Relaxed structures: VMoIr6

The amount of Cu in VMoIr6 was varied, by putting it in place of one Ir atom (site 2 of 2) in cells of 24, 16 and 8 atoms. In each cell the atoms and the lattice relaxed.

VMoIr6 (P-6m2), relaxed in r2SCAN+SOC:
{"group": "P-6m2", "cell": {"a": 5.465, "c": 4.358}, "sites": [["Ir", "3j", 0.5002, 0.0004, 0], ["Ir", "3k", 0.3318, 0.1659, 0.5], ["Mo", "1d", "1/3", "2/3", 0.5], ["V", "1a", 0, 0, 0]]}

VMoIr6 (P-6m2), relaxed in HSE06:
{"group": "P-6m2", "cell": {"a": 5.437, "c": 4.331}, "sites": [["Ir", "3j", 0.5001, 0.0002, 0], ["Ir", "3k", 0.3318, 0.1659, 0.5], ["Mo", "1d", "1/3", "2/3", 0.5], ["V", "1a", 0, 0, 0]]}

Cu substituting for Ir (site 2 of 2) in VMoIr6 (P-6m2), 5.56% Cu, relaxed in r2SCAN:
24
Lattice="-2.7197 4.7225 -4.3548 5.4497 0.0059 -4.3548 -2.7298 -4.7281 -4.3545" pbc="T T T"
Ir -0.013 -1.568 -10.873
Ir -1.361 0.779 -10.883
Ir 1.352 0.793 -10.892
Ir 1.37 -2.362 -8.708
Ir -2.708 -0.004 -8.713
V -0.001 0.003 -8.738
Ir -1.357 2.347 -8.715
Ir 1.373 2.351 -8.722
Mo -2.723 -1.565 -6.53
Ir -0.026 -1.564 -6.546
Mo 2.716 -1.568 -6.532
Cu -1.353 0.781 -6.532
Ir 1.342 0.805 -6.518
Mo -0.005 3.141 -6.534
Ir 2.73 -0.005 -4.356
Ir -1.35 2.347 -4.351
Ir 1.37 2.362 -4.355
V -2.715 4.72 -4.355
Ir -1.349 -2.364 -4.342
Ir -2.711 0.002 -4.349
V -0.003 0 -4.326
Ir -0.011 -1.567 -2.172
Ir -1.355 0.79 -2.181
Ir 1.352 0.795 -2.191

Cu substituting for Ir (site 2 of 2) in VMoIr6 (P-6m2), 5.56% Cu, relaxed in PBEsol:
24
Lattice="-2.7091 4.7027 -4.3383 5.4272 0.0052 -4.3383 -2.7179 -4.7075 -4.338" pbc="T T T"
Ir 1.347 0.789 -10.85
Ir -0.011 -1.561 -10.834
Ir -1.353 0.776 -10.841
Ir 1.363 -2.352 -8.676
Ir -2.698 -0.003 -8.68
V -0.002 0.004 -8.703
Ir -1.353 2.338 -8.681
Ir 1.366 2.341 -8.688
Mo -2.711 -1.559 -6.506
Ir -0.023 -1.557 -6.52
Mo 2.705 -1.561 -6.507
Cu -1.345 0.777 -6.507
Ir 1.337 0.798 -6.494
Mo -0.005 3.128 -6.509
Ir -1.345 -2.353 -4.327
Ir -2.701 0.003 -4.334
V -0.004 0 -4.312
Ir 2.719 -0.005 -4.339
Ir -1.347 2.338 -4.334
Ir 1.363 2.352 -4.338
V -2.705 4.7 -4.338
Ir -0.01 -1.56 -2.164
Ir -1.348 0.785 -2.173
Ir 1.346 0.79 -2.181

Cu substituting for Ir (site 2 of 2) in VMoIr6 (P-6m2), 5.56% Cu, relaxed in r2SCAN+SOC:
24
Lattice="-2.7211 4.7225 -4.3541 5.4504 0.0047 -4.3541 -2.7296 -4.7278 -4.3545" pbc="T T T"
Ir -0.013 -1.568 -10.873
Ir -1.361 0.778 -10.883
Ir 1.351 0.792 -10.89
Ir 1.37 -2.361 -8.708
Ir -2.709 -0.004 -8.714
V -0.002 0.002 -8.737
Ir -1.358 2.346 -8.714
Ir 1.371 2.35 -8.719
Mo -2.722 -1.564 -6.53
Ir -0.025 -1.565 -6.546
Mo 2.716 -1.569 -6.531
Cu -1.353 0.781 -6.531
Ir 1.343 0.803 -6.517
Mo -0.007 3.139 -6.532
Ir 2.729 -0.006 -4.355
Ir 1.368 2.361 -4.354
V -2.716 4.72 -4.354
Ir -1.35 -2.363 -4.343
Ir -2.711 0.003 -4.348
V -0.003 0 -4.326
Ir -1.351 2.347 -4.349
Ir -0.011 -1.567 -2.173
Ir -1.355 0.79 -2.18
Ir 1.351 0.794 -2.19

Cu substituting for Ir (site 2 of 2) in VMoIr6 (P-6m2), 5.56% Cu, relaxed in HSE06:
24
Lattice="-2.7064 4.6989 -4.331 5.4226 0.0056 -4.331 -2.7165 -4.7051 -4.3314" pbc="T T T"
Ir -0.017 -1.559 -10.808
Ir -1.358 0.774 -10.824
Ir 1.34 0.789 -10.832
Ir 1.368 -2.353 -8.661
Ir -2.696 -0.012 -8.676
V 0 0.002 -8.693
Ir -1.349 2.338 -8.677
Ir 1.365 2.336 -8.676
Mo -2.709 -1.556 -6.496
Ir -0.029 -1.563 -6.514
Mo 2.703 -1.561 -6.497
Cu -1.347 0.777 -6.497
Ir 1.339 0.807 -6.479
Mo -0.007 3.123 -6.497
Ir -1.341 -2.351 -4.317
Ir -2.7 -0.002 -4.316
V -0.002 -0.002 -4.301
Ir 2.721 -0.009 -4.333
Ir -1.338 2.34 -4.317
Ir 1.361 2.351 -4.331
V -2.699 4.695 -4.331
Ir -0.013 -1.556 -2.161
Ir -1.35 0.788 -2.169
Ir 1.341 0.794 -2.185

Cu substituting for Ir (site 2 of 2) in VMoIr6 (P-6m2), 8.33% Cu, relaxed in r2SCAN:
16
Lattice="5.4463 0.0077 0 -2.7164 4.7205 0 0 0 8.6994" pbc="T T T"
Ir -1.345 2.349 0.001
Ir 1.377 2.357 0.025
Ir 0.023 4.719 0.001
Ir 1.344 0.802 2.175
Cu 4.085 0.794 2.175
Mo -0.001 3.153 2.175
Ir 2.708 3.164 2.175
Ir -1.345 2.349 4.349
Ir 1.377 2.357 4.325
Ir 0.023 4.719 4.349
V -2.715 4.72 4.359
Ir 1.347 0.806 6.525
Ir 4.089 0.791 6.525
Mo -0.001 3.153 6.525
Ir 2.706 3.159 6.525
V -2.715 4.72 8.69

Cu substituting for Ir (site 2 of 2) in VMoIr6 (P-6m2), 8.33% Cu, relaxed in PBEsol:
16
Lattice="5.4234 0.007 0 -2.7056 4.7003 0 0 0 8.6668" pbc="T T T"
Ir -1.342 2.339 0.002
Ir 1.37 2.347 0.023
Ir 0.021 4.7 0.002
Ir 1.339 0.795 2.167
Cu 4.071 0.788 2.167
Mo 0 3.138 2.167
Ir 2.698 3.15 2.167
V -0.001 0 4.343
Ir -1.342 2.339 4.332
Ir 1.37 2.347 4.311
Ir 0.021 4.7 4.332
Ir 1.342 0.8 6.5
Ir 4.074 0.786 6.5
Mo -0.002 3.139 6.5
Ir 2.696 3.145 6.5
V -0.001 0 8.657

Cu substituting for Ir (site 2 of 2) in VMoIr6 (P-6m2), 8.33% Cu, relaxed in r2SCAN+SOC:
16
Lattice="5.4472 0.0068 0 -2.7177 4.7209 0 0 0 8.6982" pbc="T T T"
Ir -1.347 2.349 0.002
Ir 1.376 2.357 0.023
Ir 0.022 4.719 0.002
Ir 1.344 0.8 2.175
Cu 4.087 0.792 2.175
Mo -0.001 3.152 2.175
Ir 2.708 3.163 2.175
Ir -1.347 2.349 4.347
Ir 1.376 2.357 4.326
Ir 0.022 4.719 4.347
V 5.446 0.007 4.36
Ir 1.348 0.804 6.524
Ir 4.09 0.79 6.524
Mo -0.002 3.153 6.524
Ir 2.707 3.158 6.524
V 5.446 0.007 8.688

Cu substituting for Ir (site 2 of 2) in VMoIr6 (P-6m2), 8.33% Cu, relaxed in HSE06:
16
Lattice="5.4202 0.0086 0 -2.7027 4.6983 0 0 0 8.6557" pbc="T T T"
Ir 1.37 2.347 0.033
Ir 1.347 0.799 2.164
Cu 4.069 0.788 2.164
Mo -0.004 3.14 2.164
Ir 2.699 3.141 2.164
Ir -1.335 2.343 4.339
Ir 1.37 2.347 4.295
V -2.697 4.695 4.332
Ir 0.021 4.691 4.339
Ir 1.334 0.81 6.492
Ir 4.064 0.792 6.492
Mo 0 3.138 6.492
Ir 2.683 3.147 6.492
Ir -1.335 2.343 8.645
Ir 0.021 4.691 8.645
V -2.697 4.695 8.652

Cu substituting for Ir (site 2 of 2) in VMoIr6 (P-6m2), 16.7% Cu, relaxed in r2SCAN:
8
Lattice="0 0 -4.335 2.7022 -4.7069 0 -2.7252 -4.7202 0" pbc="T T T"
Mo -0.018 -6.283 -2.167
Ir -1.401 -3.91 -2.167
Cu 1.342 -3.922 -2.167
Ir -0.04 -1.552 -2.167
Ir -1.345 -7.12 0
Ir 0.043 -4.715 0
V 2.671 -4.689 0
Ir -1.337 -2.375 0

Cu substituting for Ir (site 2 of 2) in VMoIr6 (P-6m2), 16.7% Cu, relaxed in PBEsol:
8
Lattice="0 0 -4.318 2.6935 -4.6869 0 -2.7122 -4.6977 0" pbc="T T T"
Mo -0.016 -6.254 -2.159
Ir -1.39 -3.894 -2.159
Cu 1.343 -3.907 -2.159
Ir -0.035 -1.546 -2.159
Ir 0.042 -4.692 0
V 2.663 -4.669 0
Ir -1.334 -2.362 0
Ir 1.372 -2.387 0

Cu substituting for Ir (site 2 of 2) in VMoIr6 (P-6m2), 16.7% Cu, relaxed in r2SCAN+SOC:
8
Lattice="0 0 -4.3357 2.7042 -4.7067 0 -2.724 -4.7181 0" pbc="T T T"
Mo -0.016 -6.282 -2.168
Ir -1.398 -3.91 -2.168
Cu 1.344 -3.922 -2.168
Ir -0.037 -1.552 -2.168
Ir -1.344 -7.117 0
Ir 0.043 -4.713 0
V 2.674 -4.689 0
Ir -1.338 -2.373 0

Cu substituting for Ir (site 2 of 2) in VMoIr6 (P-6m2), 16.7% Cu, relaxed in HSE06:
8
Lattice="0 0 -4.3121 2.6883 -4.6882 0 -2.7159 -4.7041 0" pbc="T T T"
Mo -0.02 -6.261 -2.156
Ir -1.4 -3.891 -2.156
Cu 1.331 -3.905 -2.156
Ir -0.046 -1.546 -2.156
Ir -1.338 -7.096 0
Ir 0.045 -4.702 0
V 2.659 -4.671 0
Ir -1.332 -2.367 0
